Relaxed structures: VAsO5

In VAsO5, one As atom in 4 was replaced by P or Mo. All runs used one cell of 28 atoms, in which the atoms and the lattice relaxed.

P substituting for As in VAsO5 (Pmn21), 1 in 4, relaxed in PBE+D3(BJ) (VASP):
28
Lattice="-3.5906 4.7047 -0.0341 -3.5906 -4.7047 0.0341 3.5906 -0.0785 10.7234" pbc="T T T"
O -3.596 -0.067 0.009
O -3.585 4.637 -0.025
O -3.584 2.371 1.541
O -3.598 -2.334 1.575
As -3.583 0.74 1.622
As -3.599 -3.964 1.656
O -5.386 0.147 1.916
O -1.795 0.14 1.931
O -3.584 -0.023 3.367
O -0.007 -0.023 3.367
V -5.386 -0.546 3.787
V -1.795 -0.527 3.849
O -1.795 -2.106 3.877
O -1.795 2.58 3.89
O -1.795 -4.624 5.464
O -1.795 -0.078 5.573
O -1.795 2.233 6.809
As -1.795 3.857 6.929
O -1.795 -2.269 7.013
P -1.795 -0.799 7.031
O -3.535 -0.323 7.252
O -0.056 -0.323 7.252
O -1.795 -0.034 8.552
O 1.795 0.018 8.608
V -3.582 0.46 9.077
V -0.009 0.46 9.077
O 0.05 -2.666 9.22
O -0.05 2.039 9.186

Mo substituting for As in VAsO5 (Pmn21), 1 in 4, spin-polarized, relaxed in PBE+D3(BJ) (VASP):
28
Lattice="-3.5793 4.3605 -0.0054 -3.5793 -4.3605 0.0054 3.5793 -0.0092 11.4992" pbc="T T T"
O -3.605 -0.058 0.064
O -3.554 4.302 0.059
O -3.594 -2.119 1.666
O -3.565 2.242 1.661
As -3.594 0.61 1.75
As 0.015 0.61 1.75
O -1.79 -0.011 2.005
O -5.369 0.038 2.07
O -3.587 -0.017 3.548
O 0.007 -0.017 3.548
V -1.79 -0.658 3.862
O -1.79 -2.242 4.088
V -5.369 -0.442 4.085
O -1.79 2.335 4.095
O -1.79 -0.002 5.561
O 1.79 -0.025 5.832
O -1.79 -1.906 7.409
Mo -1.79 -0.226 7.35
O -1.79 2.038 7.412
As 1.79 -0.658 7.521
O -3.697 0.023 7.826
O 0.117 0.023 7.826
O 1.79 -0.233 9.442
O -1.79 0.131 9.426
O -0.186 -2.353 9.92
V -3.602 0.424 9.896
V 0.022 0.424 9.896
O 0.186 2.008 9.915
